Relaxed structures: Si2C3

A uniaxial stress strained Si2C3 along [001]. Positive strain is tensile. The atoms and the rest of the lattice relaxed, so that the only stress is the imposed one.

Si2C3 (I-4m2), relaxed in LAK (VASP):
{"group": "I-4m2", "cell": {"a": 2.981, "c": 21.356}, "sites": [["C", "2b", 0, 0, 0.5], ["C", "2d", 0, 0.5, 0.75], ["C", "4f", 0, 0.5, 0.1458], ["C", "4f", 0, 0.5, 0.5418], ["Si", "4e", 0, 0, 0.094], ["Si", "4e", 0, 0, 0.3021]]}

Si2C3 (I-4m2), relaxed in LDA (CP2K):
{"group": "I-4m2", "cell": {"a": 2.941, "c": 21.161}, "sites": [["C", "2b", 0, 0, 0.5], ["C", "2d", 0, 0.5, 0.75], ["C", "4f", 0, 0.5, 0.1455], ["C", "4f", 0, 0.5, 0.5408], ["Si", "4e", 0, 0, 0.0935], ["Si", "4e", 0, 0, 0.3023]]}

Si2C3 (I-4m2), -2.4% uniaxial strain along [001], relaxed in r2SCAN (VASP):
{"group": "I-4m2", "cell": {"a": 2.99, "c": 20.801}, "sites": [["C", "2a", 0, 0, 0], ["C", "2c", 0, 0.5, 0.25], ["C", "4f", 0, 0.5, 0.0417], ["C", "4f", 0, 0.5, 0.6457], ["Si", "4e", 0, 0, 0.1978], ["Si", "4e", 0, 0, 0.4061]]}

Si2C3 (I-4m2), -2.4% uniaxial strain along [001], relaxed in PBEsol (Quantum ESPRESSO):
{"group": "I-4m2", "cell": {"a": 2.984, "c": 20.836}, "sites": [["C", "2a", 0, 0, 0], ["C", "2c", 0, 0.5, 0.25], ["C", "4f", 0, 0.5, 0.0408], ["C", "4f", 0, 0.5, 0.6454], ["Si", "4e", 0, 0, 0.1977], ["Si", "4e", 0, 0, 0.4065]]}

Si2C3 (I-4m2), -2.4% uniaxial strain along [001], relaxed in LAK (VASP):
{"group": "I-4m2", "cell": {"a": 2.998, "c": 20.843}, "sites": [["C", "2a", 0, 0, 0], ["C", "2c", 0, 0.5, 0.25], ["C", "4f", 0, 0.5, 0.042], ["C", "4f", 0, 0.5, 0.6458], ["Si", "4e", 0, 0, 0.1979], ["Si", "4e", 0, 0, 0.4059]]}

Si2C3 (I-4m2), -2.4% uniaxial strain along [001], relaxed in LDA (CP2K):
{"group": "I-4m2", "cell": {"a": 2.959, "c": 20.653}, "sites": [["C", "2a", 0, 0, 0], ["C", "2c", 0, 0.5, 0.25], ["C", "4f", 0, 0.5, 0.041], ["C", "4f", 0, 0.5, 0.6455], ["Si", "4e", 0, 0, 0.1978], ["Si", "4e", 0, 0, 0.4064]]}

Si2C3 (I-4m2), -1.2% uniaxial strain along [001], relaxed in r2SCAN (VASP):
{"group": "I-4m2", "cell": {"a": 2.981, "c": 21.057}, "sites": [["C", "2a", 0, 0, 0], ["C", "2c", 0, 0.5, 0.25], ["C", "4f", 0, 0.5, 0.0416], ["C", "4f", 0, 0.5, 0.6457], ["Si", "4e", 0, 0, 0.1978], ["Si", "4e", 0, 0, 0.4062]]}

Si2C3 (I-4m2), -1.2% uniaxial strain along [001], relaxed in PBEsol (Quantum ESPRESSO):
{"group": "I-4m2", "cell": {"a": 2.974, "c": 21.093}, "sites": [["C", "2a", 0, 0, 0], ["C", "2c", 0, 0.5, 0.25], ["C", "4f", 0, 0.5, 0.0407], ["C", "4f", 0, 0.5, 0.6454], ["Si", "4e", 0, 0, 0.1977], ["Si", "4e", 0, 0, 0.4065]]}

Si2C3 (I-4m2), -1.2% uniaxial strain along [001], relaxed in LAK (VASP):
{"group": "I-4m2", "cell": {"a": 2.99, "c": 21.1}, "sites": [["C", "2a", 0, 0, 0], ["C", "2c", 0, 0.5, 0.25], ["C", "4f", 0, 0.5, 0.0419], ["C", "4f", 0, 0.5, 0.6458], ["Si", "4e", 0, 0, 0.1979], ["Si", "4e", 0, 0, 0.406]]}

Si2C3 (I-4m2), -1.2% uniaxial strain along [001], relaxed in LDA (CP2K):
{"group": "I-4m2", "cell": {"a": 2.949, "c": 20.907}, "sites": [["C", "2a", 0, 0, 0], ["C", "2c", 0, 0.5, 0.25], ["C", "4f", 0, 0.5, 0.0409], ["C", "4f", 0, 0.5, 0.6455], ["Si", "4e", 0, 0, 0.1977], ["Si", "4e", 0, 0, 0.4064]]}

Si2C3 (I-4m2), +1.2% uniaxial strain along [001], relaxed in r2SCAN (VASP):
{"group": "I-4m2", "cell": {"a": 2.965, "c": 21.568}, "sites": [["C", "2b", 0, 0, 0.5], ["C", "2d", 0, 0.5, 0.75], ["C", "4f", 0, 0.5, 0.1456], ["C", "4f", 0, 0.5, 0.5413], ["Si", "4e", 0, 0, 0.0937], ["Si", "4e", 0, 0, 0.3022]]}

Si2C3 (I-4m2), +1.2% uniaxial strain along [001], relaxed in PBEsol (Quantum ESPRESSO):
{"group": "I-4m2", "cell": {"a": 2.956, "c": 21.605}, "sites": [["C", "2b", 0, 0, 0.5], ["C", "2d", 0, 0.5, 0.75], ["C", "4f", 0, 0.5, 0.1454], ["C", "4f", 0, 0.5, 0.5405], ["Si", "4e", 0, 0, 0.0934], ["Si", "4e", 0, 0, 0.3023]]}

Si2C3 (I-4m2), +1.2% uniaxial strain along [001], relaxed in LAK (VASP):
{"group": "I-4m2", "cell": {"a": 2.974, "c": 21.612}, "sites": [["C", "2a", 0, 0, 0], ["C", "2c", 0, 0.5, 0.25], ["C", "4f", 0, 0.5, 0.0417], ["C", "4f", 0, 0.5, 0.6458], ["Si", "4e", 0, 0, 0.1979], ["Si", "4e", 0, 0, 0.4061]]}

Si2C3 (I-4m2), +1.2% uniaxial strain along [001], relaxed in LDA (CP2K):
{"group": "I-4m2", "cell": {"a": 2.932, "c": 21.414}, "sites": [["C", "2b", 0, 0, 0.5], ["C", "2d", 0, 0.5, 0.75], ["C", "4f", 0, 0.5, 0.1455], ["C", "4f", 0, 0.5, 0.5407], ["Si", "4e", 0, 0, 0.0935], ["Si", "4e", 0, 0, 0.3023]]}

Si2C3 (I-4m2), +2.4% uniaxial strain along [001], relaxed in r2SCAN (VASP):
{"group": "I-4m2", "cell": {"a": 2.957, "c": 21.824}, "sites": [["C", "2b", 0, 0, 0.5], ["C", "2d", 0, 0.5, 0.75], ["C", "4f", 0, 0.5, 0.1456], ["C", "4f", 0, 0.5, 0.5412], ["Si", "4e", 0, 0, 0.0937], ["Si", "4e", 0, 0, 0.3022]]}

Si2C3 (I-4m2), +2.4% uniaxial strain along [001], relaxed in PBEsol (Quantum ESPRESSO):
{"group": "I-4m2", "cell": {"a": 2.949, "c": 21.861}, "sites": [["C", "2a", 0, 0, 0], ["C", "2c", 0, 0.5, 0.25], ["C", "4f", 0, 0.5, 0.0404], ["C", "4f", 0, 0.5, 0.6454], ["Si", "4e", 0, 0, 0.1977], ["Si", "4e", 0, 0, 0.4066]]}

Si2C3 (I-4m2), +2.4% uniaxial strain along [001], relaxed in LAK (VASP):
{"group": "I-4m2", "cell": {"a": 2.967, "c": 21.869}, "sites": [["C", "2a", 0, 0, 0], ["C", "2c", 0, 0.5, 0.25], ["C", "4f", 0, 0.5, 0.0416], ["C", "4f", 0, 0.5, 0.6458], ["Si", "4e", 0, 0, 0.1979], ["Si", "4e", 0, 0, 0.4061]]}

Si2C3 (I-4m2), +2.4% uniaxial strain along [001], relaxed in LDA (CP2K):
{"group": "I-4m2", "cell": {"a": 2.925, "c": 21.668}, "sites": [["C", "2a", 0, 0, 0], ["C", "2c", 0, 0.5, 0.25], ["C", "4f", 0, 0.5, 0.0406], ["C", "4f", 0, 0.5, 0.6455], ["Si", "4e", 0, 0, 0.1977], ["Si", "4e", 0, 0, 0.4066]]}

Si2C3 (I-4m2), +2.4% uniaxial strain along [001], other dimensions held, relaxed in r2SCAN (VASP):
{"group": "I-4m2", "cell": {"a": 2.973, "c": 21.824}, "sites": [["C", "2a", 0, 0, 0], ["C", "2c", 0, 0.5, 0.25], ["C", "4f", 0, 0.5, 0.0414], ["C", "4f", 0, 0.5, 0.6457], ["Si", "4e", 0, 0, 0.1978], ["Si", "4e", 0, 0, 0.4063]]}

Si2C3 (I-4m2), +2.4% uniaxial strain along [001], other dimensions held, relaxed in PBEsol (Quantum ESPRESSO):
{"group": "I-4m2", "cell": {"a": 2.965, "c": 21.861}, "sites": [["C", "2a", 0, 0, 0], ["C", "2c", 0, 0.5, 0.25], ["C", "4f", 0, 0.5, 0.0406], ["C", "4f", 0, 0.5, 0.6455], ["Si", "4e", 0, 0, 0.1977], ["Si", "4e", 0, 0, 0.4066]]}

Si2C3 (I-4m2), +2.4% uniaxial strain along [001], other dimensions held, relaxed in LAK (VASP):
{"group": "I-4m2", "cell": {"a": 2.982, "c": 21.869}, "sites": [["C", "2a", 0, 0, 0], ["C", "2c", 0, 0.5, 0.25], ["C", "4f", 0, 0.5, 0.0417], ["C", "4f", 0, 0.5, 0.6458], ["Si", "4e", 0, 0, 0.1979], ["Si", "4e", 0, 0, 0.406]]}

Si2C3 (I-4m2), +2.4% uniaxial strain along [001], other dimensions held, relaxed in LDA (CP2K):
{"group": "I-4m2", "cell": {"a": 2.941, "c": 21.668}, "sites": [["C", "2a", 0, 0, 0], ["C", "2c", 0, 0.5, 0.25], ["C", "4f", 0, 0.5, 0.0407], ["C", "4f", 0, 0.5, 0.6455], ["Si", "4e", 0, 0, 0.1978], ["Si", "4e", 0, 0, 0.4065]]}
